Relaxed structures: Sc3InN4

Films of Sc3InN4 with (110) faces were cut to different thicknesses. Each has the bulk's composition, and bare surfaces. Indices refer to the conventional cell of the ordered crystal (P4/mmm). On the cubic axes of the simpler crystal in which Sc and In aren't told apart, (110) is of the type {100}. The in-plane lattice was held at the bulk's, and all atoms relaxed.

The (110) surface of Sc3InN4 (P4/mmm), 4.5 Å film, relaxed in PBEsol (Quantum ESPRESSO):
16
Lattice="9.076 0 0 0 4.5045 0 0 0 15.2563" pbc="T T F"
N 0 2.252 6.435
In 0 0 6.502
N 2.339 0 6.59
Sc 4.538 0 6.577
N 6.737 0 6.59
Sc 2.28 2.252 6.567
N 4.538 2.252 6.57
Sc 6.796 2.252 6.567
Sc 2.28 0 8.689
N 4.538 0 8.687
Sc 6.796 0 8.689
N 2.339 2.252 8.666
Sc 4.538 2.252 8.679
N 6.737 2.252 8.666
N 0 0 8.821
In 0 2.252 8.755

The (110) surface of Sc3InN4 (P4/mmm), 6.8 Å film, relaxed in PBEsol (Quantum ESPRESSO):
24
Lattice="9.076 0 0 0 4.5045 0 0 0 17.5126" pbc="T T F"
In 0 0 6.448
N 0 2.252 6.449
N 2.351 0 6.569
Sc 4.538 0 6.606
N 6.725 0 6.569
Sc 2.312 2.252 6.583
N 4.538 2.252 6.574
Sc 6.764 2.252 6.583
N 0 0 8.756
Sc 2.244 0 8.756
N 4.538 0 8.756
Sc 6.832 0 8.756
In 0 2.252 8.756
N 2.337 2.252 8.756
Sc 4.538 2.252 8.756
N 6.739 2.252 8.756
N 2.351 0 10.944
Sc 4.538 0 10.907
N 6.725 0 10.944
Sc 2.312 2.252 10.929
N 4.538 2.252 10.938
Sc 6.764 2.252 10.929
In 0 0 11.064
N 0 2.252 11.064

The (110) surface of Sc3InN4 (P4/mmm), 9.0 Å film, relaxed in PBEsol (Quantum ESPRESSO):
32
Lattice="9.076 0 0 0 4.5045 0 0 0 19.7689" pbc="T T F"
In 0 0 6.442
N 0 2.252 6.421
N 2.35 0 6.59
Sc 4.538 0 6.61
N 6.726 0 6.59
Sc 2.324 2.252 6.588
N 4.538 2.252 6.576
Sc 6.752 2.252 6.588
In 0 2.252 8.71
N 2.341 2.252 8.739
N 6.735 2.252 8.739
N 0 0 8.769
Sc 2.262 0 8.759
N 4.538 0 8.761
Sc 6.814 0 8.759
Sc 4.538 2.252 8.782
N 2.341 0 11.03
Sc 4.538 0 10.986
N 6.735 0 11.03
N 0 2.252 11
Sc 2.262 2.252 11.01
N 4.538 2.252 11.008
Sc 6.814 2.252 11.01
In 0 0 11.059
Sc 2.324 0 13.181
N 4.538 0 13.193
Sc 6.752 0 13.181
N 2.35 2.252 13.179
Sc 4.538 2.252 13.159
N 6.726 2.252 13.179
N 0 0 13.348
In 0 2.252 13.327

The (110) surface of Sc3InN4 (P4/mmm), 11.3 Å film, relaxed in PBEsol (Quantum ESPRESSO):
40
Lattice="9.076 0 0 0 4.5045 0 0 0 22.0252" pbc="T T F"
In 0 0 6.439
N 0 2.252 6.423
N 2.351 0 6.589
Sc 4.538 0 6.616
N 6.725 0 6.589
Sc 2.324 2.252 6.592
N 4.538 2.252 6.586
Sc 6.752 2.252 6.592
In 0 2.252 8.708
N 0 0 8.753
Sc 2.272 0 8.767
N 4.538 0 8.762
Sc 6.804 0 8.767
N 2.339 2.252 8.754
Sc 4.538 2.252 8.785
N 6.737 2.252 8.754
In 0 0 11.013
N 2.348 0 11.013
Sc 4.538 0 11.013
N 6.728 0 11.013
N 0 2.252 11.013
Sc 2.284 2.252 11.013
N 4.538 2.252 11.013
Sc 6.792 2.252 11.013
Sc 4.538 2.252 13.24
N 0 0 13.273
Sc 2.272 0 13.258
N 4.538 0 13.263
Sc 6.804 0 13.258
In 0 2.252 13.317
N 2.339 2.252 13.271
N 6.737 2.252 13.271
N 2.351 0 15.436
Sc 4.538 0 15.41
N 6.725 0 15.436
Sc 2.324 2.252 15.433
N 4.538 2.252 15.44
Sc 6.752 2.252 15.433
In 0 0 15.587
N 0 2.252 15.602
